Relaxed structures: Sc2GeSiO7

In Sc2GeSiO7, a fraction x of the Sc atoms was replaced by Y. Every composition used one cell of 11 atoms with 2 of these sites, and the atoms and the lattice relaxed.

YScGeSiO7 (P1), relaxed in PBEsol (VASP) (doubtful):
11
Lattice="3.34 -4.3479 0.0549 3.4004 4.3932 0.0185 -1.0079 -0.027 4.6856" pbc="T T T"
Y 3.384 1.819 0.06
O 1.557 -1.391 0.994
O 1.268 1.48 1.018
O 3.781 0.067 1.398
Ge 1.111 0.008 1.948
O 2.833 3.956 2.304
Si 4.631 0 2.801
O 1.883 0.05 3.505
O 4.537 1.388 3.678
O 4.216 -1.284 3.75
Sc 2.359 -1.623 4.7

YScGeSiO7 (P1), relaxed in r2SCAN (our DFT code):
11
Lattice="3.356 -4.3519 0.0549 3.4155 4.3963 0.0201 -1.0113 -0.0261 4.6754" pbc="T T T"
Y 3.399 1.824 0.06
O 1.565 -1.378 0.993
O 1.26 1.47 1.024
O 3.824 0.067 1.399
Ge 1.099 0.005 1.948
O 2.845 3.949 2.309
Si 4.664 -0.003 2.794
O 1.875 0.051 3.492
O 4.232 -1.271 3.738
O 4.574 1.379 3.661
Sc 2.372 -1.618 4.691
